Orthorhombic MgZn6O7 from first principles

The starting structure is that of ZnO (F-43m), with 1/7 of the Zn replaced by Mg in one ordered arrangement.

How was it computed?
Structure relaxed by PBE in the program VASP. Also run on that structure: r2SCAN+D4 (VASP). Relaxed separately: the machine-learned potential MACE-MPA-0.

Computing times, on virtual CPUs of a shared server
Method | k-points | One run
PBE (VASP) | 7×7×7 | 2.8 min on 4 CPUs
r2SCAN+D4 (VASP) | 7×7×7 | 11 min on 12 CPUs
MACE-MPA-0 | n/a | under 1 s on 1 CPU
One run is the wall time to compute the 14-atom cell from scratch, at fixed geometry with those k-points, plus any analysis of its bands, orbitals and charges, which differs between methods.

Where are the atoms?
The crystal is orthorhombic (Imm2). Its primitive cell in POSCAR format:
MgZn6O7
1.0
0 -3.2756 0
0 0 4.6143
-11.4474 1.6378 2.3071
O Mg Zn
7 1 6
Direct
0.7858 0.4651 0.5716
0.3575 0.893 0.7149
0.9296 0.3176 0.8592
0.5 0.7538 0
0.0704 0.1768 0.1408
0.6425 0.6079 0.2851
0.2142 0.0366 0.4284
0 0.9949 0
0.2858 0.7155 0.5717
0.8574 0.1447 0.7148
0.429 0.5698 0.8579
0.571 0.4277 0.1421
0.1426 0.8595 0.2852
0.7142 0.2872 0.4283

What does the calculation predict?
Property | PBE | MACE-MPA-0 | r2SCAN+D4
Band gap (eV) | 0.88 | n/a | 1.33
Formation energy (eV/atom) | −1.606 | −1.738 | n/a
Volume per atom (Å³) | 12.36 | 12.39 | n/a
Bulk modulus (GPa) | n/a | 128 | n/a
Harmonic-mean electron mass (m_e) | 0.168 | n/a | 0.210

In PBE the gap is direct; the valence edge is mainly O p and Zn d; the conduction edge is mainly Zn s and O s.

What has been measured?
A sample of this composition has been made, with a cell that fits P63mc (Farmer et al., 2023).

What is known of its stability?
At 0 K, local-orbital PBE+D3(BJ) in the program SIESTA finds no imaginary vibration at the zone centre.